Relaxed structures: Ge13C

In Ge13C, every Ge atom was replaced by Si or Sn. Each began in the structure of Ge13C, and the atoms and the lattice relaxed within its symmetry.

Ge13C (I-4m2), relaxed in vdW-DF2 (VASP):
{"group": "I-4m2", "cell": {"a": 4.093, "c": 40.735}, "sites": [["C", "2c", 0, 0.5, 0.25], ["Ge", "2b", 0, 0, 0.5], ["Ge", "4e", 0, 0, 0.0747], ["Ge", "4e", 0, 0, 0.2235], ["Ge", "4e", 0, 0, 0.3506], ["Ge", "4f", 0, 0.5, 0.1118], ["Ge", "4f", 0, 0.5, 0.5373], ["Ge", "4f", 0, 0.5, 0.6861]]}

Ge13C (I-4m2), relaxed in LDA (CP2K):
{"group": "I-4m2", "cell": {"a": 3.843, "c": 38.169}, "sites": [["C", "2c", 0, 0.5, 0.25], ["Ge", "2b", 0, 0, 0.5], ["Ge", "4e", 0, 0, 0.0748], ["Ge", "4e", 0, 0, 0.2237], ["Ge", "4e", 0, 0, 0.3504], ["Ge", "4f", 0, 0.5, 0.1121], ["Ge", "4f", 0, 0.5, 0.5374], ["Ge", "4f", 0, 0.5, 0.6866]]}

Si13C (I-4m2), relaxed in HSE06 (our DFT code):
{"group": "I-4m2", "cell": {"a": 3.733, "c": 37.154}, "sites": [["C", "2c", 0, 0.5, 0.25], ["Si", "2b", 0, 0, 0.5], ["Si", "4e", 0, 0, 0.0748], ["Si", "4e", 0, 0, 0.224], ["Si", "4e", 0, 0, 0.3504], ["Si", "4f", 0, 0.5, 0.1122], ["Si", "4f", 0, 0.5, 0.5374], ["Si", "4f", 0, 0.5, 0.6867]]}

Si13C (I-4m2), relaxed in LDA (CP2K):
{"group": "I-4m2", "cell": {"a": 3.698, "c": 36.794}, "sites": [["C", "2c", 0, 0.5, 0.25], ["Si", "2b", 0, 0, 0.5], ["Si", "4e", 0, 0, 0.0749], ["Si", "4e", 0, 0, 0.2242], ["Si", "4e", 0, 0, 0.3502], ["Si", "4f", 0, 0.5, 0.1123], ["Si", "4f", 0, 0.5, 0.5374], ["Si", "4f", 0, 0.5, 0.6869]]}

Sn13C (I-4m2), relaxed in vdW-DF2 (VASP):
{"group": "I-4m2", "cell": {"a": 4.69, "c": 46.976}, "sites": [["C", "2c", 0, 0.5, 0.25], ["Sn", "2b", 0, 0, 0.5], ["Sn", "4e", 0, 0, 0.0757], ["Sn", "4e", 0, 0, 0.227], ["Sn", "4e", 0, 0, 0.3486], ["Sn", "4f", 0, 0.5, 0.1132], ["Sn", "4f", 0, 0.5, 0.5377], ["Sn", "4f", 0, 0.5, 0.6886]]}

Sn13C (I-4m2), relaxed in HSE06 (our DFT code):
{"group": "I-4m2", "cell": {"a": 4.474, "c": 44.745}, "sites": [["C", "2c", 0, 0.5, 0.25], ["Sn", "2b", 0, 0, 0.5], ["Sn", "4e", 0, 0, 0.0758], ["Sn", "4e", 0, 0, 0.2274], ["Sn", "4e", 0, 0, 0.3483], ["Sn", "4f", 0, 0.5, 0.1135], ["Sn", "4f", 0, 0.5, 0.5378], ["Sn", "4f", 0, 0.5, 0.6891]]}

Sn13C (I-4m2), relaxed in LDA (CP2K):
{"group": "I-4m2", "cell": {"a": 4.388, "c": 43.623}, "sites": [["C", "2c", 0, 0.5, 0.25], ["Sn", "2b", 0, 0, 0.5], ["Sn", "4e", 0, 0, 0.0759], ["Sn", "4e", 0, 0, 0.2274], ["Sn", "4e", 0, 0, 0.3482], ["Sn", "4f", 0, 0.5, 0.1136], ["Sn", "4f", 0, 0.5, 0.5379], ["Sn", "4f", 0, 0.5, 0.6892]]}

Si13C (I-4m2), held on the lattice of Ge13C, relaxed in HSE06 (our DFT code):
{"group": "I-4m2", "cell": {"a": 3.907, "c": 38.812}, "sites": [["C", "2c", 0, 0.5, 0.25], ["Si", "2b", 0, 0, 0.5], ["Si", "4e", 0, 0, 0.0744], ["Si", "4e", 0, 0, 0.2228], ["Si", "4e", 0, 0, 0.3511], ["Si", "4f", 0, 0.5, 0.1116], ["Si", "4f", 0, 0.5, 0.5372], ["Si", "4f", 0, 0.5, 0.6859]]}

Si13C (I-4m2), held on the lattice of Ge13C, relaxed in LDA (CP2K):
{"group": "I-4m2", "cell": {"a": 3.843, "c": 38.17}, "sites": [["C", "2c", 0, 0.5, 0.25], ["Si", "2b", 0, 0, 0.5], ["Si", "4e", 0, 0, 0.0746], ["Si", "4e", 0, 0, 0.2232], ["Si", "4e", 0, 0, 0.3508], ["Si", "4f", 0, 0.5, 0.1119], ["Si", "4f", 0, 0.5, 0.5373], ["Si", "4f", 0, 0.5, 0.6863]]}
